Relaxed structures: MgCd2Hg2S5

Films of MgCd2Hg2S5 with (100) faces were cut to different thicknesses. Each has the bulk's composition, and bare surfaces. Indices refer to the conventional cell of the ordered crystal (I-4m2). The in-plane lattice was held at the bulk's, and all atoms relaxed.

MgCd2Hg2S5 (I-4m2), relaxed in PBEsol:
{"group": "I-4m2", "cell": {"a": 4.126, "c": 28.761}, "sites": [["Cd", "4e", 0, 0, 0.3005], ["Hg", "4e", 0, 0, 0.0975], ["Mg", "2b", 0, 0, 0.5], ["S", "2c", 0, 0.5, 0.25], ["S", "4f", 0, 0.5, 0.046], ["S", "4f", 0, 0.5, 0.6492]]}

MgCd2Hg2S5 (I-4m2), relaxed in r2SCAN+D4:
{"group": "I-4m2", "cell": {"a": 4.139, "c": 28.924}, "sites": [["Cd", "4e", 0, 0, 0.3006], ["Hg", "4e", 0, 0, 0.097], ["Mg", "2b", 0, 0, 0.5], ["S", "2c", 0, 0.5, 0.25], ["S", "4f", 0, 0.5, 0.0451], ["S", "4f", 0, 0.5, 0.6489]]}

The (100) surface of MgCd2Hg2S5 (I-4m2), 4.1 Å film, relaxed in HSE06:
20
Lattice="4.1531 0 0 0 29.0739 0 0 0 15.0633" pbc="T T F"
S 0 1.299 5.344
S 0 24.435 5.722
Mg 2.077 0.379 6.084
S 0 7.164 6.708
Cd 2.077 23.481 6.666
S 0 18.259 6.752
Hg 0 26.551 6.983
Hg 0 2.863 7.245
Cd 2.077 5.967 7.289
S 0 13.166 7.373
S 2.077 27.703 7.691
Hg 2.077 17.4 7.819
Cd 0 20.504 7.774
Hg 2.077 12.014 8.081
S 2.077 3.722 8.311
Cd 0 8.944 8.397
S 2.077 21.701 8.355
Mg 0 14.916 8.979
S 2.077 9.898 9.342
S 2.077 15.836 9.719

The (100) surface of MgCd2Hg2S5 (I-4m2), 4.1 Å film, relaxed in PBEsol:
20
Lattice="4.1264 0 0 0 28.7614 0 0 0 15.0633" pbc="T T F"
S 0 1.264 5.356
S 0 24.193 5.735
Mg 2.063 0.366 6.173
S 0 7.091 6.7
S 0 18.061 6.733
Cd 2.063 23.243 6.686
Hg 0 26.267 7.048
Hg 0 2.83 7.241
Cd 2.063 5.907 7.306
S 0 13.015 7.254
Hg 2.063 17.211 7.822
Cd 0 20.287 7.758
S 2.063 27.396 7.81
Hg 2.063 11.886 8.015
S 2.063 3.68 8.33
Cd 0 8.862 8.377
S 2.063 21.471 8.364
Mg 0 14.746 8.89
S 2.063 9.812 9.328
S 2.063 15.644 9.707

The (100) surface of MgCd2Hg2S5 (I-4m2), 4.1 Å film, relaxed in r2SCAN:
20
Lattice="4.1531 0 0 0 29.0513 0 0 0 15.0633" pbc="T T F"
S 0 1.28 5.362
S 0 24.421 5.734
Mg 2.077 0.377 6.132
S 0 7.152 6.691
S 0 18.249 6.719
Cd 2.077 23.474 6.697
Hg 0 26.529 7.022
Hg 0 2.862 7.255
Cd 2.077 5.961 7.301
S 0 13.163 7.307
Hg 2.077 17.387 7.808
Cd 0 20.487 7.762
S 2.077 27.688 7.756
Hg 2.077 12.003 8.041
S 2.077 3.724 8.344
Cd 0 8.948 8.366
S 2.077 21.677 8.372
Mg 0 14.903 8.932
S 2.077 9.896 9.33
S 2.077 15.805 9.702

The (100) surface of MgCd2Hg2S5 (I-4m2), 4.1 Å film, relaxed in r2SCAN+D4:
20
Lattice="4.1389 0 0 0 28.9251 0 0 0 15.0633" pbc="T T F"
S 0 1.3 5.306
S 0 24.299 5.692
Mg 2.069 0.387 6.074
S 0 7.13 6.686
S 0 18.157 6.726
Cd 2.069 23.36 6.674
Hg 0 26.41 6.968
Hg 0 2.843 7.23
Cd 2.069 5.93 7.296
S 0 13.117 7.361
S 2.069 27.579 7.702
Hg 2.069 17.305 7.833
Cd 0 20.393 7.767
Hg 2.069 11.947 8.095
S 2.069 3.695 8.338
Cd 0 8.897 8.389
S 2.069 21.592 8.377
Mg 0 14.849 8.989
S 2.069 9.836 9.371
S 2.069 15.763 9.757

The (100) surface of MgCd2Hg2S5 (I-4m2), 6.2 Å film, relaxed in HSE06:
30
Lattice="4.1531 0 0 0 29.0739 0 0 0 17.1266" pbc="T T F"
S 0 1.248 6.312
S 0 24.812 6.329
S 0 7.105 6.384
S 0 18.912 6.379
S 0 13.137 6.452
Mg 2.077 0.195 6.778
Cd 2.077 5.871 6.844
Cd 2.077 23.594 6.821
Hg 2.077 11.903 6.924
Hg 2.077 17.692 6.89
Hg 0 2.459 8.563
S 2.077 4.029 8.563
Cd 0 8.441 8.563
S 2.077 9.965 8.563
Mg 0 14.41 8.563
S 2.077 15.78 8.563
Cd 0 20.258 8.563
S 2.077 21.772 8.563
Hg 0 26.086 8.563
S 2.077 27.628 8.563
Hg 2.077 11.903 10.203
Hg 2.077 17.692 10.237
Mg 2.077 0.195 10.348
Cd 2.077 5.871 10.283
Cd 2.077 23.594 10.306
S 0 7.105 10.743
S 0 13.137 10.675
S 0 18.912 10.748
S 0 1.248 10.814
S 0 24.812 10.797

The (100) surface of MgCd2Hg2S5 (I-4m2), 6.2 Å film, relaxed in PBEsol:
30
Lattice="4.1264 0 0 0 28.7614 0 0 0 17.1266" pbc="T T F"
S 0 1.271 6.281
S 0 24.566 6.316
S 0 7.015 6.381
S 0 12.982 6.439
S 0 18.747 6.378
Mg 2.063 0.208 6.793
Cd 2.063 5.801 6.897
Hg 2.063 17.54 6.939
Cd 2.063 23.373 6.868
Hg 2.063 11.766 6.973
Hg 0 2.37 8.563
S 2.063 3.943 8.563
Cd 0 8.301 8.563
S 2.063 9.807 8.563
Mg 0 14.23 8.563
S 2.063 15.609 8.563
Cd 0 20.042 8.563
S 2.063 21.539 8.563
Hg 0 25.776 8.563
S 2.063 27.315 8.563
Cd 2.063 5.801 10.229
Hg 2.063 11.766 10.153
Hg 2.063 17.54 10.187
Mg 2.063 0.208 10.334
Cd 2.063 23.373 10.259
S 0 7.015 10.746
S 0 12.982 10.687
S 0 18.747 10.749
S 0 1.271 10.846
S 0 24.566 10.81

The (100) surface of MgCd2Hg2S5 (I-4m2), 6.2 Å film, relaxed in r2SCAN:
30
Lattice="4.1531 0 0 0 29.0513 0 0 0 17.1266" pbc="T T F"
S 0 1.239 6.285
S 0 24.81 6.305
S 0 7.085 6.376
S 0 18.929 6.368
S 0 13.135 6.45
Mg 2.077 0.19 6.769
Cd 2.077 23.602 6.838
Cd 2.077 5.855 6.867
Hg 2.077 17.707 6.915
Hg 2.077 11.895 6.951
Hg 0 2.404 8.563
S 2.077 3.995 8.563
Cd 0 8.404 8.563
S 2.077 9.926 8.563
Mg 0 14.402 8.563
S 2.077 15.766 8.563
Cd 0 20.25 8.563
S 2.077 21.766 8.563
Hg 0 26.045 8.563
S 2.077 27.61 8.563
Hg 2.077 11.895 10.176
Hg 2.077 17.707 10.212
Cd 2.077 5.855 10.259
Cd 2.077 23.602 10.288
Mg 2.077 0.19 10.357
S 0 13.135 10.676
S 0 1.239 10.841
S 0 7.085 10.75
S 0 18.929 10.758
S 0 24.81 10.822

The (100) surface of MgCd2Hg2S5 (I-4m2), 6.2 Å film, relaxed in r2SCAN+D4:
30
Lattice="4.1389 0 0 0 28.9251 0 0 0 17.1266" pbc="T T F"
S 0 1.235 6.278
S 0 24.711 6.297
S 0 7.056 6.374
S 0 13.09 6.447
S 0 18.861 6.362
Mg 2.069 0.18 6.765
Cd 2.069 23.498 6.835
Cd 2.069 5.82 6.868
Hg 2.069 17.632 6.913
Hg 2.069 11.843 6.952
Hg 0 2.374 8.563
S 2.069 3.968 8.563
Cd 0 8.359 8.563
S 2.069 9.882 8.563
Mg 0 14.341 8.563
S 2.069 15.702 8.563
Cd 0 20.16 8.563
S 2.069 21.675 8.563
Hg 0 25.919 8.563
S 2.069 27.487 8.563
Hg 2.069 11.843 10.175
Hg 2.069 17.632 10.213
Cd 2.069 5.82 10.258
Cd 2.069 23.498 10.292
Mg 2.069 0.18 10.362
S 0 13.09 10.679
S 0 1.235 10.848
S 0 7.056 10.753
S 0 18.861 10.764
S 0 24.711 10.83

The (100) surface of MgCd2Hg2S5 (I-4m2), 8.3 Å film, relaxed in HSE06:
40
Lattice="4.1531 0 0 0 29.0739 0 0 0 19.1899" pbc="T T F"
S 0 7.134 6.266
S 0 13.149 6.299
S 0 18.875 6.309
S 0 1.188 6.376
S 0 24.736 6.392
Cd 2.077 5.991 6.922
Hg 2.077 11.993 6.931
Mg 2.077 0.211 7.032
Hg 2.077 17.698 6.961
Cd 2.077 23.57 7.063
Cd 0 8.638 8.272
Mg 0 14.489 8.325
Hg 0 2.71 8.353
Cd 0 20.258 8.409
Hg 0 26.154 8.455
S 2.077 10.079 8.551
S 2.077 15.791 8.565
S 2.077 4.189 8.652
S 2.077 21.713 8.709
S 2.077 27.636 8.781
S 0 13.099 10.409
S 0 7.176 10.481
S 0 18.726 10.538
S 0 1.254 10.625
S 0 24.616 10.639
Hg 2.077 11.617 10.735
Cd 2.077 5.721 10.781
Hg 2.077 17.247 10.836
Cd 2.077 23.175 10.918
Mg 2.077 29.026 10.865
Cd 0 9.033 12.127
Hg 0 3.161 12.229
Mg 0 14.748 12.158
Cd 0 20.528 12.268
Hg 0 26.53 12.259
S 2.077 10.199 12.798
S 2.077 15.725 12.814
S 2.077 4.338 12.881
S 2.077 21.671 12.924
S 2.077 27.686 12.891

The (100) surface of MgCd2Hg2S5 (I-4m2), 8.3 Å film, relaxed in PBEsol:
40
Lattice="4.1264 0 0 0 28.7614 0 0 0 19.1899" pbc="T T F"
S 0 1.214 6.348
S 0 7.07 6.286
S 0 12.98 6.293
S 0 18.674 6.307
S 0 24.459 6.376
Cd 2.063 5.962 7.001
Hg 2.063 11.856 6.997
Hg 2.063 17.524 7.016
Mg 2.063 0.248 7.069
Cd 2.063 23.333 7.109
Hg 0 2.681 8.349
Cd 0 8.529 8.302
Mg 0 14.313 8.321
Cd 0 20.031 8.4
Hg 0 25.862 8.436
S 2.063 9.949 8.598
S 2.063 15.617 8.598
S 2.063 4.145 8.683
S 2.063 21.464 8.714
S 2.063 27.323 8.786
S 0 12.942 10.404
S 0 7.084 10.476
S 0 18.526 10.507
S 0 1.236 10.592
S 0 24.329 10.592
Cd 2.063 5.65 10.789
Hg 2.063 11.481 10.754
Hg 2.063 17.062 10.841
Cd 2.063 22.909 10.888
Mg 2.063 28.694 10.869
Cd 0 8.952 12.081
Mg 0 14.629 12.121
Hg 0 3.144 12.174
Cd 0 20.342 12.189
Hg 0 26.237 12.193
S 2.063 10.078 12.814
S 2.063 15.595 12.842
S 2.063 4.293 12.883
S 2.063 21.451 12.904
S 2.063 27.361 12.897

The (100) surface of MgCd2Hg2S5 (I-4m2), 8.3 Å film, relaxed in r2SCAN:
40
Lattice="4.1531 0 0 0 29.0513 0 0 0 19.1899" pbc="T T F"
S 0 7.124 6.261
S 0 13.135 6.299
S 0 18.872 6.283
S 0 1.183 6.352
S 0 24.71 6.369
Mg 2.077 0.218 7.032
Cd 2.077 6 6.965
Hg 2.077 11.984 6.971
Hg 2.077 17.702 6.984
Cd 2.077 23.567 7.096
Hg 0 2.701 8.338
Cd 0 8.621 8.271
Mg 0 14.48 8.32
Cd 0 20.238 8.39
Hg 0 26.134 8.431
S 2.077 10.052 8.577
S 2.077 15.772 8.568
S 2.077 4.183 8.676
S 2.077 21.687 8.715
S 2.077 27.623 8.785
S 0 13.097 10.405
S 0 7.162 10.474
S 0 18.708 10.514
S 0 1.247 10.622
S 0 24.578 10.613
Cd 2.077 5.713 10.8
Hg 2.077 11.609 10.759
Hg 2.077 17.227 10.852
Cd 2.077 23.146 10.919
Mg 2.077 29.005 10.87
Cd 0 9.041 12.094
Hg 0 3.176 12.206
Mg 0 14.744 12.158
Cd 0 20.526 12.225
Hg 0 26.51 12.218
S 2.077 10.184 12.821
S 2.077 15.709 12.837
S 2.077 4.347 12.907
S 2.077 21.649 12.929
S 2.077 27.661 12.891

The (100) surface of MgCd2Hg2S5 (I-4m2), 8.3 Å film, relaxed in r2SCAN+D4:
40
Lattice="4.1389 0 0 0 28.9251 0 0 0 19.1899" pbc="T T F"
S 0 1.173 6.348
S 0 7.089 6.252
S 0 13.086 6.289
S 0 18.805 6.28
S 0 24.609 6.373
Mg 2.069 0.207 7.034
Cd 2.069 5.966 6.969
Hg 2.069 11.932 6.973
Hg 2.069 17.632 6.989
Cd 2.069 23.465 7.111
Hg 0 2.678 8.339
Cd 0 8.58 8.26
Mg 0 14.42 8.311
Cd 0 20.151 8.395
Hg 0 26.02 8.441
S 2.069 10.008 8.575
S 2.069 15.708 8.569
S 2.069 4.158 8.682
S 2.069 21.594 8.732
S 2.069 27.505 8.8
S 0 13.043 10.39
S 0 7.132 10.458
S 0 18.621 10.508
S 0 1.245 10.621
S 0 24.47 10.615
Hg 2.069 11.557 10.749
Cd 2.069 5.688 10.795
Hg 2.069 17.14 10.851
Cd 2.069 23.043 10.93
Mg 2.069 28.883 10.879
Cd 0 9.003 12.079
Hg 0 3.17 12.201
Mg 0 14.67 12.156
Cd 0 20.429 12.221
Hg 0 26.395 12.217
S 2.069 10.146 12.816
S 2.069 15.636 12.842
S 2.069 4.343 12.91
S 2.069 21.551 12.938
S 2.069 27.549 12.901
